Relaxed structures: Ga3PAs2

Films of Ga3PAs2 with (100) faces were cut to different thicknesses. Each has the bulk's composition, and bare surfaces. Indices refer to the conventional cell of the ordered crystal (Pmn21). On the cubic axes of the simpler crystal in which P and As aren't told apart, (100) is of the type {110}. The in-plane lattice was held at the bulk's, and all atoms relaxed.

Ga3PAs2 (Pmn21), relaxed in PBEsol (VASP):
{"group": "Pmn2_1", "cell": {"a": 3.952, "b": 11.865, "c": 5.57}, "sites": [["As", "2a", 0, 0.2556, 0.2495], ["As", "2a", 0, 0.914, 0.2507], ["Ga", "2a", 0, 0.0845, 0.0053], ["Ga", "2a", 0, 0.4224, 0.9892], ["Ga", "2a", 0, 0.7426, 0.006], ["P", "2a", 0, 0.5799, 0.2493]]}

The (100) surface of Ga3PAs2 (Pmn21), 4.0 Å film, relaxed in PBEsol (VASP):
12
Lattice="11.8649 0 0 0 5.5695 0 0 0 14.9763" pbc="T T F"
As 2.993 1.18 6.199
As 10.853 1.186 6.213
P 6.917 1.173 6.375
Ga 0.992 0.214 7.198
Ga 4.977 0.199 7.207
Ga 8.863 0.226 7.237
Ga 3.002 3.011 7.739
Ga 6.888 2.984 7.769
Ga 10.873 2.998 7.779
P 4.948 3.958 8.601
As 1.012 3.971 8.763
As 8.872 3.964 8.777

The (100) surface of Ga3PAs2 (Pmn21), 5.9 Å film, relaxed in PBEsol (VASP):
18
Lattice="11.8649 0 0 0 5.5695 0 0 0 16.9526" pbc="T T F"
As 3.023 1.423 6.237
As 10.85 1.441 6.214
P 6.886 1.39 6.354
Ga 0.995 0.224 6.842
Ga 4.989 0.164 6.9
Ga 8.842 0.238 6.861
Ga 6.859 2.51 8.476
Ga 10.867 2.511 8.476
Ga 3.042 2.55 8.476
As 1.006 3.97 8.476
P 4.964 3.971 8.476
As 8.865 3.968 8.476
Ga 0.995 0.224 10.111
Ga 4.989 0.164 10.053
Ga 8.842 0.238 10.092
P 6.886 1.39 10.599
As 3.023 1.423 10.715
As 10.85 1.441 10.739

The (100) surface of Ga3PAs2 (Pmn21), 7.9 Å film, relaxed in PBEsol (VASP):
24
Lattice="11.8649 0 0 0 5.5695 0 0 0 18.9289" pbc="T T F"
As 3.034 1.417 6.209
As 10.843 1.439 6.177
P 6.885 1.394 6.363
Ga 0.993 0.297 6.925
Ga 4.99 0.215 7.01
Ga 8.845 0.291 6.957
Ga 10.869 2.632 8.337
Ga 3.034 2.665 8.34
Ga 6.867 2.602 8.393
As 1.006 4.046 8.516
P 4.969 4.028 8.539
As 8.862 4.036 8.535
P 6.895 1.243 10.39
As 3.003 1.251 10.394
As 10.859 1.261 10.413
Ga 4.998 5.387 10.536
Ga 0.996 5.417 10.592
Ga 8.83 5.45 10.589
Ga 6.875 3 11.918
Ga 3.019 3.076 11.971
Ga 10.871 3.082 12.004
P 4.979 4.179 12.566
As 8.831 4.201 12.72
As 1.022 4.224 12.752
